Ti2VCu3 (P3m1)

This crystal was derived from Ti2TaCu3 (P3m1; itself made from Ti by substitution) by replacing Ta by V.

How was it computed?
The DFT code relaxed the cell in LDA, with the DFT code's soft PAW datasets, plane waves to 420 eV, Gaussian smearing of 0.1 eV. A copy was also relaxed with the machine-learned potential PET-OMat-S.

Computing times, on virtual CPUs of a shared Intel Xeon (Granite Rapids) server
Method | k-points | One run
LDA | 16×16×3 | 1.8 min on 1 CPU
r2SCAN+SOC | 16×16×3 | 15 min on 1 CPU
PET-OMat-S | n/a | under 1 s on 1 CPU
One run is the wall time to compute the 6-atom cell from scratch, at fixed geometry with those k-points, plus any analysis of its bands, orbitals and charges, which differs between methods.

A machine-learned potential finds that this structure, once disturbed, distorts and gains at least 132 meV per atom. The density of states is a broadened average over interpolated bands, and can be 20% or more from the value at the Fermi level itself.

Where are the atoms?
The crystal is trigonal (P3m1). Its primitive cell in POSCAR format:
Ti2VCu3
1.0
2.5719 0 0
-1.286 2.2274 0
0 0 13.3064
Ti Cu V
2 3 1
Direct
0.6667 0.3333 0.4167
0.6667 0.3333 0.7572
0.6667 0.3333 0.0773
0 0 0.5871
0 0 0.9248
0 0 0.2368

What does the calculation predict?
Property | LDA | PET-OMat-S
Formation energy (eV/atom) | 0.116 | 0.125
Volume per atom (Å³) | 12.70 | 13.84
Density of states at E_F (states/eV per atom) | 0.88 | n/a

It has no band gap in LDA, and the states at the Fermi level are mainly Ti d and V d.

What is known of its stability?
At 0 K, PET-OMat-S finds it unstable, with imaginary vibration at the zone centre (down to 43i cm⁻¹). In LDA it is unstable against its elements.